Tetragonal TiRhAl5 from first principles

TiRhAl5 was modelled from TiCoAl5 (P4/mmm) by replacing Co by Rh.

How was it computed?
Our DFT code relaxed the cell in r2SCAN, with our DFT code's soft PAW datasets, plane waves to 500 eV, Gaussian smearing of 0.1 eV. A copy was also relaxed with the hybrid HSE06 (our DFT code) and PBEsol (our DFT code).

Computing times, on virtual CPUs of a shared AMD EPYC server
Method | k-points | One run
r2SCAN (our DFT code) | 9×9×6 | 24 s on 1 CPU
PBEsol (our DFT code) | 9×9×6 | 16 s on 1 CPU
SCAN (VASP) | 9×9×6 | not given
OFR2 (VASP) | 9×9×6 | not given
HSE06 (our DFT code) | 7×7×5 | 42 s on 2 CPUs
One run is the wall time to compute the 7-atom cell from scratch, at fixed geometry with those k-points, plus any analysis of its bands, orbitals and charges, which differs between methods.

The resistivity is only the part that phonons cause in a perfect, ordered crystal, by the Boltzmann equation with harmonic phonons and no thermal expansion. In tests, half of 74 compounds measured 1.1 to 2 times r2SCAN's value, or 1.2 to 2.1 times PBEsol's, in part from their defects. A quarter measured more, carbides often several times as much, and a few about a third less than was computed. The mean over directions is the inverse of the mean conductivity, and is near a polycrystal's value. HSE06 tends to make a metal's bands too wide and its moments too large, so a GGA is often nearer to measurement. The density of states is a broadened average over interpolated bands, and can be 20% or more from the value at the Fermi level itself.

Where are the atoms?
The crystal is tetragonal, P4/mmm (No. 123), with a = 4.119 Å, c = 6.589 Å. Its sites are Al 1c (1/2, 1/2, 0), 4i (0, 1/2, 0.289); Ti 1a (0, 0, 0); Rh 1b (0, 0, 1/2).

What is known of its stability?
At 0 K, r2SCAN finds no imaginary vibration in a supercell of 126 atoms.

What does the calculation predict?
Property | Method and value
Formation energy (eV/atom) | r2SCAN gives −0.612, HSE06 gives −0.664, PBEsol gives −0.553
Volume per atom (Å³) | r2SCAN gives 15.97, HSE06 gives 15.92, PBEsol gives 15.87
Resistivity from phonons at 300 K (mean over directions), in μΩ cm | r2SCAN gives 14.7, PBEsol gives 16.4
Bulk modulus (GPa) | HSE06 gives 125, PBEsol gives 122
Density of states at E_F (states/eV per atom) | r2SCAN gives 0.35, HSE06 gives 0.28, PBEsol gives 0.39

It has no band gap in r2SCAN. It has none in HSE06 either.